Relaxed structures: Al4N3P

In Al4N3P, every Al atom was replaced by B or In. Each began in the structure of Al4N3P, and the atoms and the lattice relaxed within its symmetry.

Al4N3P (P3m1), relaxed in LDA (VASP):
{"group": "P3m1", "cell": {"a": 3.245, "c": 10.746}, "sites": [["Al", "1b", "1/3", "2/3", 0.0145], ["Al", "1b", "1/3", "2/3", 0.4632], ["Al", "1c", "2/3", "1/3", 0.239], ["Al", "1c", "2/3", "1/3", 0.7899], ["N", "1b", "1/3", "2/3", 0.1903], ["N", "1c", "2/3", "1/3", 0.415], ["N", "1c", "2/3", "1/3", 0.9661], ["P", "1b", "1/3", "2/3", 0.6821]]}

Al4N3P (P3m1), relaxed in r2SCAN-L (VASP):
{"group": "P3m1", "cell": {"a": 3.263, "c": 10.76}, "sites": [["Al", "1b", "1/3", "2/3", 0.0138], ["Al", "1b", "1/3", "2/3", 0.4652], ["Al", "1c", "2/3", "1/3", 0.2397], ["Al", "1c", "2/3", "1/3", 0.7877], ["N", "1b", "1/3", "2/3", 0.1898], ["N", "1c", "2/3", "1/3", 0.4157], ["N", "1c", "2/3", "1/3", 0.9646], ["P", "1b", "1/3", "2/3", 0.6833]]}

B4N3P (P3m1), relaxed in LDA (VASP):
{"group": "P3m1", "cell": {"a": 2.671, "c": 9.071}, "sites": [["B", "1b", "1/3", "2/3", 0.0135], ["B", "1b", "1/3", "2/3", 0.4704], ["B", "1c", "2/3", "1/3", 0.2426], ["B", "1c", "2/3", "1/3", 0.7869], ["N", "1b", "1/3", "2/3", 0.1862], ["N", "1c", "2/3", "1/3", 0.4157], ["N", "1c", "2/3", "1/3", 0.9577], ["P", "1b", "1/3", "2/3", 0.6871]]}

B4N3P (P3m1), relaxed in r2SCAN (our DFT code):
{"group": "P3m1", "cell": {"a": 2.707, "c": 9.104}, "sites": [["B", "1b", "1/3", "2/3", 0.013], ["B", "1b", "1/3", "2/3", 0.4717], ["B", "1c", "2/3", "1/3", 0.2429], ["B", "1c", "2/3", "1/3", 0.7842], ["N", "1b", "1/3", "2/3", 0.1861], ["N", "1c", "2/3", "1/3", 0.4162], ["N", "1c", "2/3", "1/3", 0.9569], ["P", "1b", "1/3", "2/3", 0.6892]]}

B4N3P (P3m1), relaxed in r2SCAN-L (VASP):
{"group": "P3m1", "cell": {"a": 2.714, "c": 9.109}, "sites": [["B", "1b", "1/3", "2/3", 0.0128], ["B", "1b", "1/3", "2/3", 0.4724], ["B", "1c", "2/3", "1/3", 0.2431], ["B", "1c", "2/3", "1/3", 0.7833], ["N", "1b", "1/3", "2/3", 0.1861], ["N", "1c", "2/3", "1/3", 0.4165], ["N", "1c", "2/3", "1/3", 0.9566], ["P", "1b", "1/3", "2/3", 0.6892]]}

In4N3P (P3m1), relaxed in PBEsol (our DFT code):
{"group": "P3m1", "cell": {"a": 3.659, "c": 12.151}, "sites": [["In", "1b", "1/3", "2/3", 0.0122], ["In", "1b", "1/3", "2/3", 0.4712], ["In", "1c", "2/3", "1/3", 0.2412], ["In", "1c", "2/3", "1/3", 0.7828], ["N", "1b", "1/3", "2/3", 0.1904], ["N", "1c", "2/3", "1/3", 0.42], ["N", "1c", "2/3", "1/3", 0.96], ["P", "1b", "1/3", "2/3", 0.6821]]}

In4N3P (P3m1), relaxed in r2SCAN-L (VASP):
{"group": "P3m1", "cell": {"a": 3.689, "c": 12.203}, "sites": [["In", "1b", "1/3", "2/3", 0.0121], ["In", "1b", "1/3", "2/3", 0.4715], ["In", "1c", "2/3", "1/3", 0.2412], ["In", "1c", "2/3", "1/3", 0.7819], ["N", "1b", "1/3", "2/3", 0.1905], ["N", "1c", "2/3", "1/3", 0.4202], ["N", "1c", "2/3", "1/3", 0.9598], ["P", "1b", "1/3", "2/3", 0.6827]]}
